Computed properties of InAgSeTe (R-3m)

This crystal was modelled from YAgSeTe (R-3m) by replacing Y by In.

Structure relaxed by r2SCAN in our DFT code. Relaxed separately: PBEsol (our DFT code), the machine-learned potential PET-OMat-S and the hybrid HSE06 (our DFT code).

Computing times, on virtual CPUs of a shared AMD EPYC server
Method | k-points | One run
r2SCAN (our DFT code) | 9×9×9 | 2.1 min on 1 CPU
r2SCAN (VASP) | 9×9×9 | not given
PBEsol (our DFT code) | 9×9×9 | 82 s on 1 CPU
HSE06 (our DFT code) | 9×9×9 | 58 s on 16 CPUs
PET-OMat-S | n/a | under 1 s on 1 CPU
One run is the wall time to compute the 8-atom cell from scratch, at fixed geometry with those k-points, plus any analysis of its bands, orbitals and charges, which differs between methods.

The cell's proportions changed by 29% as it relaxed. HSE06 tends to make a metal's bands too wide and its moments too large, so a GGA is often nearer to measurement. The density of states is a broadened average over interpolated bands, and can be 20% or more from the value at the Fermi level itself.

The crystal is trigonal (R-3m). Its primitive cell in JSON:
{"lattice_angstrom": [[-2.0975, 3.6329, 0.0], [2.0975, 3.6329, 0.0], [2.0975, -1.211, -14.1993]], "species": ["Se", "Se", "In", "In", "Ag", "Ag", "Te", "Te"], "fractional": [[0.4092, 0.2954, 0.1139], [0.5908, 0.7046, 0.8861], [0.1997, 0.4001, 0.7996], [0.8003, 0.5999, 0.2004], [0.6331, 0.1834, 0.4497], [0.3669, 0.8166, 0.5503], [0.7712, 0.1144, 0.6568], [0.2288, 0.8856, 0.3432]]}

At 0 K, PBEsol finds no imaginary vibration at the zone centre, though PET-OMat-S finds it unstable against strain.

Property | r2SCAN | PBEsol | PET-OMat-S | HSE06
Formation energy (eV/atom) | −0.341 | −0.225 | −0.255 | −0.330
Volume per atom (Å³) | 27.05 | 25.77 | 27.83 | 27.67
Density of states at E_F (states/eV per atom) | 0.14 | 0.26 | n/a | n/a
Highest phonon at Γ (cm⁻¹) | n/a | 176 | 167 | n/a

It has no band gap in r2SCAN.